Relaxed structures: Ba2TiRuO6

One point defect at a time was put into Ba2TiRuO6: O vacancy; Ti-on-Ba antisite; O interstitial. The perfect cell has 30 atoms. Its lattice was held, and the atoms relaxed.

A neutral O vacancy in Ba2TiRuO6 (I4/mmm), 30-atom cell, spin-polarized, relaxed in r2SCAN:
29
Lattice="2.8265 3.9972 -2.8265 -2.8265 3.9972 2.8265 11.3058 0 5.6529" pbc="T T T"
O 4.268 3.997 -1.35
Ba -0.012 1.999 0.011
Ru 2.799 3.997 -0.005
Ru 8.446 3.997 -0.01
Ba -0.012 5.996 0.011
O 2.861 2.007 0.057
O 2.861 5.987 0.057
O 6.961 3.997 1.431
O 9.881 3.997 1.424
O -1.368 3.997 1.482
O 1.454 3.997 1.464
O 5.598 2.069 2.794
Ti 11.282 3.997 2.825
O 5.598 5.925 2.794
Ba 2.837 1.999 2.859
Ba 8.494 1.999 2.864
Ti 0.017 3.997 2.866
Ba 2.837 5.996 2.859
Ba 8.494 5.996 2.864
Ti 5.81 3.997 3.006
O 1.376 3.997 4.226
O 4.235 3.997 4.158
O 9.897 3.997 4.248
O 12.654 3.997 4.197
O 7.076 3.997 4.273
O 8.474 1.985 5.671
Ru 8.517 3.997 5.713
O 8.474 6.01 5.671
O 7.051 3.997 7.094

A neutral O vacancy in Ba2TiRuO6 (I4/mmm), 30-atom cell, spin-polarized, relaxed in PBEsol:
29
Lattice="2.8061 3.9685 -2.8061 -2.8061 3.9685 2.8061 11.2245 0 5.6123" pbc="T T T"
O 4.238 3.969 -1.346
Ba -0.007 1.984 0.015
Ru 2.782 3.969 -0.002
Ru 8.388 3.969 -0.008
Ba -0.007 5.953 0.015
O 2.838 1.988 0.054
O 2.838 5.949 0.054
O 6.926 3.969 1.416
O 9.807 3.969 1.411
O -1.372 3.969 1.457
O 1.437 3.969 1.455
Ba 2.808 1.984 2.83
O 5.563 2.041 2.779
Ba 8.434 1.984 2.845
Ti 0.014 3.969 2.842
Ti 11.204 3.969 2.808
O 5.563 5.896 2.779
Ba 2.808 5.953 2.83
Ba 8.434 5.953 2.845
Ti 5.756 3.969 2.973
O 4.2 3.969 4.142
O 1.376 3.969 4.205
O 7.029 3.969 4.245
O 9.825 3.969 4.219
O 12.573 3.969 4.177
O 8.414 1.973 5.63
O 8.414 5.964 5.63
Ru 8.451 3.969 5.667
O 7.003 3.969 7.041

A neutral Ti-on-Ba antisite in Ba2TiRuO6 (I4/mmm), 30-atom cell, spin-polarized, relaxed in r2SCAN:
30
Lattice="2.8265 3.9972 -2.8265 -2.8265 3.9972 2.8265 11.3058 0 5.6529" pbc="T T T"
O 4.217 3.813 -1.393
O 2.813 6.026 -0.12
Ba -0.026 1.997 0.046
Ru 2.795 4.01 0.053
O 2.792 1.978 0.743
O 9.908 3.995 1.435
O 7.037 4.02 1.485
O -1.355 4.108 1.492
O 4.15 4.069 1.577
O 1.462 4.179 1.608
Ti 2.786 3.068 2.401
O 5.671 1.864 2.705
Ti 5.76 4.07 2.846
Ba 8.47 5.978 2.804
Ru 5.651 7.928 2.791
Ba 8.489 1.984 2.902
Ti 11.295 3.968 2.856
Ba 2.834 6.177 2.929
Ti -0.144 3.884 2.973
O 5.629 5.916 3
O 1.597 3.651 4.013
O 4.069 3.69 4.011
O 6.989 3.926 4.285
O 12.654 3.92 4.27
O 9.841 3.975 4.272
Ba 11.253 5.968 5.647
O 8.488 1.944 5.725
Ru 8.47 3.992 5.699
O 8.442 6.02 5.652
O 7.085 3.991 7.113

A neutral Ti-on-Ba antisite in Ba2TiRuO6 (I4/mmm), 30-atom cell, spin-polarized, relaxed in PBEsol:
30
Lattice="2.8061 3.9685 -2.8061 -2.8061 3.9685 2.8061 11.2245 0 5.6123" pbc="T T T"
O 4.172 3.788 -1.361
O 2.78 5.966 -0.11
Ba -0.033 1.98 0.037
Ru 2.773 3.976 0.056
O 2.764 1.969 0.715
O 9.83 3.973 1.413
O 7.007 3.998 1.452
O -1.353 4.068 1.476
O 1.449 4.149 1.59
O 4.113 4.052 1.559
Ti 2.773 3.041 2.406
O 5.637 1.906 2.698
Ti 11.21 3.939 2.831
Ti 5.724 3.999 2.829
Ba 8.403 5.932 2.782
Ru 5.608 7.862 2.789
Ba 8.432 1.964 2.873
Ti -0.145 3.863 2.948
Ba 2.822 6.127 2.917
O 5.594 5.875 2.976
O 1.579 3.642 3.994
O 4.034 3.676 3.991
O 9.792 3.943 4.22
O 12.579 3.882 4.248
O 6.962 3.9 4.26
Ba 11.163 5.923 5.595
O 8.382 5.953 5.606
O 8.431 1.951 5.685
Ru 8.409 3.96 5.653
O 7.019 3.961 7.076

A neutral O interstitial in Ba2TiRuO6 (I4/mmm), 30-atom cell, spin-polarized, relaxed in r2SCAN:
31
Lattice="2.8265 3.9972 -2.8265 -2.8265 3.9972 2.8265 11.3058 0 5.6529" pbc="T T T"
O 4.286 3.93 -1.338
O 2.816 1.891 0.012
Ru 2.887 3.864 0.083
Ru 8.518 3.992 0.061
O 3.133 5.74 0.329
O 9.902 4.017 1.446
O 1.466 3.93 1.482
O 4.306 3.875 1.502
O 7.075 3.986 1.48
O -0.567 2.439 2.283
Ba 2.93 1.979 2.914
O 5.695 1.973 2.891
Ba 8.491 2.008 2.858
Ti 5.676 3.988 2.873
Ti 11.323 4.032 2.866
Ti 0.096 4.088 2.945
O 5.662 5.981 2.858
Ba 8.488 6.005 2.861
Ba 2.892 5.976 2.953
O 7.049 3.98 4.245
O 9.882 4.017 4.226
O 12.693 3.96 4.236
O 1.431 4.001 4.28
O 4.284 3.986 4.271
Ba 11.294 2.008 5.549
O 8.399 6.039 5.595
O 8.476 2.006 5.672
Ru 8.455 4.026 5.651
Ba 11.179 6.006 5.663
O 9.778 4.186 6.975
O 7.029 4.017 7.078

A neutral O interstitial in Ba2TiRuO6 (I4/mmm), 30-atom cell, spin-polarized, relaxed in PBEsol:
31
Lattice="2.8061 3.9685 -2.8061 -2.8061 3.9685 2.8061 11.2245 0 5.6123" pbc="T T T"
O 1.397 3.926 -1.387
O 4.26 3.894 -1.335
O 2.803 1.891 0.019
Ru 2.859 3.824 0.075
Ru 8.45 3.965 0.055
O 3.108 5.695 0.325
O 9.838 3.991 1.443
O 4.263 3.847 1.48
O 1.449 3.894 1.477
O 7.034 3.959 1.458
O -0.58 2.402 2.248
Ba 8.427 1.994 2.833
Ti 11.233 4.008 2.837
O 5.624 5.931 2.841
Ba 8.423 5.963 2.837
Ba 2.904 1.963 2.887
O 5.653 1.972 2.87
Ti 5.637 3.958 2.853
Ti 0.072 4.05 2.901
Ba 2.865 5.932 2.926
O 7.001 3.947 4.217
O 9.808 3.991 4.202
O 1.425 3.972 4.254
O 4.242 3.959 4.25
Ba 11.219 1.997 5.504
O 8.427 2.002 5.644
Ru 8.396 4.001 5.613
O 8.343 5.99 5.559
Ba 11.093 5.965 5.629
O 6.985 3.991 7.025
O 9.739 4.173 6.956
